Relaxed structures: Sr3Zr3Co2Ni2

Biaxial strain was applied to Sr3Zr3Co2Ni2 in the (100) plane. Positive strain is tensile. Indices refer to the conventional cell of the ordered crystal (Cm). The atoms and the rest of the lattice relaxed, so that the only stress is the imposed one.

Sr3Zr3Co2Ni2 (Cm), -0.5% biaxial strain in the (100) plane, relaxed in PBEsol (VASP):
{"group": "Cm", "cell": {"a": 14.283, "b": 3.584, "c": 9.874, "beta": 116.24}, "sites": [["Co", "2a", 0.2399, 0, 0.2208], ["Co", "2a", 0.2899, 0.5, 0.7123], ["Ni", "2a", 0.047, 0, 0.1258], ["Ni", "2a", 0.4748, 0.5, 0.8577], ["Sr", "2a", 0.1071, 0, 0.6955], ["Sr", "2a", 0.1292, 0.5, 0.3837], ["Sr", "2a", 0.3586, 0, 0.0057], ["Zr", "2a", 0.124, 0.5, 0.0261], ["Zr", "2a", 0.3598, 0.5, 0.3378], ["Zr", "2a", 0.3695, 0, 0.6346]]}

Sr3Zr3Co2Ni2 (Cm), +0.5% biaxial strain in the (100) plane, relaxed in PBEsol (VASP):
{"group": "Cm", "cell": {"a": 14.264, "b": 3.62, "c": 9.974, "beta": 116.78}, "sites": [["Co", "2a", 0.2402, 0, 0.219], ["Co", "2a", 0.2896, 0.5, 0.7113], ["Ni", "2a", 0.0489, 0, 0.1245], ["Ni", "2a", 0.4747, 0.5, 0.8585], ["Sr", "2a", 0.1072, 0, 0.6957], ["Sr", "2a", 0.1279, 0.5, 0.3821], ["Sr", "2a", 0.3594, 0, 0.0069], ["Zr", "2a", 0.1241, 0.5, 0.0256], ["Zr", "2a", 0.3582, 0.5, 0.3386], ["Zr", "2a", 0.3698, 0, 0.6379]]}

Sr3Zr3Co2Ni2 (Cm), +1% biaxial strain in the (100) plane, relaxed in PBEsol (VASP):
{"group": "Cm", "cell": {"a": 14.25, "b": 3.638, "c": 10.024, "beta": 117.04}, "sites": [["Co", "2a", 0.2404, 0, 0.2185], ["Co", "2a", 0.2896, 0.5, 0.7108], ["Ni", "2a", 0.0496, 0, 0.124], ["Ni", "2a", 0.4747, 0.5, 0.859], ["Sr", "2a", 0.1072, 0, 0.6957], ["Sr", "2a", 0.1272, 0.5, 0.3813], ["Sr", "2a", 0.3596, 0, 0.0072], ["Zr", "2a", 0.1241, 0.5, 0.0255], ["Zr", "2a", 0.3576, 0.5, 0.3386], ["Zr", "2a", 0.3699, 0, 0.6393]]}

Sr3Zr3Co2Ni2 (Cm), +1% biaxial strain in the (100) plane, other dimensions held, relaxed in PBEsol (VASP):
{"group": "Cm", "cell": {"a": 14.304, "b": 3.638, "c": 10.024, "beta": 116.75}, "sites": [["Co", "2a", 0.24, 0, 0.2177], ["Co", "2a", 0.29, 0.5, 0.711], ["Ni", "2a", 0.0497, 0, 0.1239], ["Ni", "2a", 0.4745, 0.5, 0.8591], ["Sr", "2a", 0.1074, 0, 0.6961], ["Sr", "2a", 0.1276, 0.5, 0.3815], ["Sr", "2a", 0.3599, 0, 0.0073], ["Zr", "2a", 0.1241, 0.5, 0.0256], ["Zr", "2a", 0.3566, 0.5, 0.3381], ["Zr", "2a", 0.3703, 0, 0.6399]]}
